Relaxed structures: Ga6NP2As3

One point defect at a time was put into Ga6NP2As3: As-on-P antisite (site 2 of 2); Ga-on-As antisite (site 1 of 3); As interstitial. The perfect cell has 36 atoms. Its lattice was held, and the atoms relaxed.

Ga6NP2As3 (C2), relaxed in PBEsol:
{"group": "C2", "cell": {"a": 5.403, "b": 16.037, "c": 5.395, "beta": 90.04}, "sites": [["As", "2a", 0, 0.3348, 0], ["As", "2a", 0, 0.9913, 0], ["As", "2b", 0, 0.1682, 0.5], ["Ga", "4c", 0.2159, 0.7599, 0.7217], ["Ga", "4c", 0.2236, 0.9068, 0.2938], ["Ga", "4c", 0.2382, 0.5831, 0.2309], ["N", "2b", 0, 0.8325, 0.5], ["P", "2a", 0, 0.6751, 0], ["P", "2b", 0, 0.4983, 0.5]]}

A neutral As-on-P antisite (site 2 of 2) in Ga6NP2As3 (C2), 36-atom cell, relaxed in PBEsol:
36
Lattice="-5.4048 0 -5.3966 2.6998 8.0184 -5.3941 2.6998 -8.0184 -5.3941" pbc="T T T"
Ga 1.201 1.499 -12.37
Ga -1.19 3.816 -12.33
Ga -1.425 -1.334 -12.028
As -0.003 0.139 -10.79
As 2.698 2.649 -10.786
As -0.003 5.211 -10.79
Ga 1.418 -1.334 -9.552
Ga -1.322 6.725 -9.508
Ga -1.541 -4.172 -9.292
Ga -1.208 1.499 -9.21
Ga 4.188 1.483 -9.217
Ga 1.184 3.816 -9.249
P 0 -7.978 -8.079
N -2.705 -5.349 -8.111
N 2.699 -5.328 -8.092
As 0.005 -2.698 -8.107
P -2.706 0.04 -8.107
P 2.699 0.022 -8.092
N -0.001 2.669 -8.074
As -2.711 5.321 -8.078
As 2.699 5.319 -8.092
Ga -4.195 1.5 -6.984
Ga 1.21 1.483 -6.966
Ga 1.531 -4.165 -6.894
Ga -1.166 3.847 -6.894
Ga -1.384 -1.294 -6.678
Ga 1.288 6.681 -6.643
As 2.694 -7.873 -5.406
P 2.695 -2.808 -5.39
As 0.004 0.145 -5.383
As 2.7 2.649 -5.397
As -2.703 2.65 -5.396
P 0.003 5.21 -5.399
Ga 1.41 -1.338 -4.146
Ga 1.167 3.853 -3.895
Ga -1.211 1.5 -3.808

A neutral Ga-on-As antisite (site 1 of 3) in Ga6NP2As3 (C2), 36-atom cell, relaxed in PBEsol:
36
Lattice="-5.4048 0 -5.3966 2.6998 8.0184 -5.3941 2.6998 -8.0184 -5.3941" pbc="T T T"
Ga 1.093 1.495 -12.482
Ga -1.175 3.854 -12.306
Ga -1.349 -1.357 -12.08
Ga -0.003 0.225 -10.79
As -2.637 2.601 -10.772
As 2.63 2.601 -10.808
P -0.003 5.201 -10.79
Ga -1.287 6.683 -9.558
Ga 1.342 -1.357 -9.5
Ga -1.559 -4.145 -9.335
Ga 1.168 3.854 -9.274
Ga 4.156 1.503 -9.232
Ga -1.1 1.495 -9.097
N -2.745 -5.283 -8.176
P -0.015 -7.984 -8.106
As -0.028 -2.736 -8.064
P -2.692 0.034 -8.08
P 2.699 0.021 -8.092
As -2.678 5.283 -8.122
As 2.699 5.338 -8.092
N 0.039 2.736 -8.01
Ga -4.195 1.483 -6.97
Ga 1.242 1.503 -6.951
Ga 1.526 -4.211 -6.894
Ga -1.147 3.873 -6.851
Ga -1.42 -1.336 -6.627
Ga 1.266 6.698 -6.645
As 2.687 -7.88 -5.392
P 2.693 -2.784 -5.437
As 0.011 0.138 -5.397
As -2.703 2.656 -5.396
P 0.005 5.234 -5.352
Ga 1.432 -1.32 -4.144
Ga 1.172 3.808 -3.895
Ga -1.211 1.483 -3.821
N -0.001 2.667 -2.697

A neutral As interstitial in Ga6NP2As3 (C2), 36-atom cell, spin-polarized, relaxed in PBEsol:
37
Lattice="-5.4048 0 -5.3966 2.6998 8.0184 -5.3941 2.6998 -8.0184 -5.3941" pbc="T T T"
N -0.039 2.67 -13.484
Ga 1.203 1.484 -12.439
Ga -1.15 3.838 -12.325
Ga -1.422 -1.422 -12.203
As 0.047 -0.012 -10.973
As -2.68 -7.951 -10.756
P -2.678 -2.805 -10.802
As -0.14 -5.489 -10.544
P 2.806 -2.692 -10.515
Ga 1.548 4.13 -9.766
Ga -1.518 1.194 -9.728
Ga -1.198 6.628 -9.536
Ga 1.414 -1.24 -9.446
Ga -1.593 -4.156 -9.228
Ga 4.184 1.469 -9.205
As -0.467 3.187 -8.87
P -2.718 0.074 -8.157
As 0.022 -2.694 -8.101
As 2.724 5.309 -8.077
P 0.029 8.003 -8.065
P 2.639 0.126 -8.026
As -2.489 5.174 -8.025
N -0.289 2.616 -7.171
Ga 1.62 -4.167 -6.954
Ga -4.172 1.477 -6.94
Ga -1.35 -1.194 -6.787
Ga 1.117 1.442 -6.798
Ga 1.276 6.638 -6.619
Ga -1.3 3.938 -6.252
As 0.146 -5.452 -5.574
P -2.647 -2.658 -5.628
As 2.605 2.737 -5.551
As 0.007 0.03 -5.271
Ga 1.446 -1.399 -4.078
Ga 1.289 3.803 -3.803
Ga -1.152 1.444 -3.731
N 0.082 2.662 -2.686
